Crystal record: Mn2SiGe (P21)

The starting structure is that of MnSi (P2_13), with half of the Si replaced by Ge in one ordered arrangement.

How was it computed?
We optimised the atoms and lattice with plane-wave PBE in VASP, keeping the symmetry. For comparison we relaxed it with the machine-learned potential PET-OMat-S.

Computing times, on virtual CPUs of a shared server
Method | k-points | One run
PBE (VASP) | 8×8×8 | 4.8 min on 16 CPUs
PET-OMat-S | n/a | under 1 s on 1 CPU
One run is the wall time to compute the 8-atom cell from scratch, at fixed geometry with those k-points, plus any analysis of its bands, orbitals and charges, which differs between methods.

The density of states is a broadened average over interpolated bands, and can be 20% or more from the value at the Fermi level itself. The formation energy's elemental references include antiferromagnetic fcc Mn. The spins were started parallel, and another order may lie lower.

Where are the atoms?
The crystal is monoclinic (P21). Its primitive cell in extended XYZ format, in Å:
8
Lattice="4.6095 0 -0.0311 0 4.6077 0 -0.0312 0 4.6136" pbc="T T T"
Si 2.988 3.885 4.175
Si 1.59 1.581 0.407
Mn 1.681 0.627 2.853
Mn 0.642 3.989 0.497
Mn 3.937 1.686 4.086
Mn 2.897 2.931 1.73
Ge 3.87 0.713 1.838
Ge 0.708 3.017 2.745

What does the calculation predict?
Formation energy (eV/atom): PBE gives −0.270, PET-OMat-S gives −0.279
Spin moment per atom (μB): PBE gives 0.51
Volume per atom (Å³): PBE gives 12.25, PET-OMat-S gives 12.55
Bulk modulus (GPa): PET-OMat-S gives 111
Density of states at E_F (states/eV per atom): PBE gives 0.70

It has no band gap in PBE, and the states at the Fermi level are mainly Mn d.

What has been measured?
The measured saturation moment per atom is 0.5 μB (Fujishiro et al., 2019; on samples of about this composition whose sites are disordered; it includes the orbital moment), while PBE gives 0.51 μB.

What is known of its stability?
At 0 K, PET-OMat-S finds no imaginary vibration in a supercell of 64 atoms.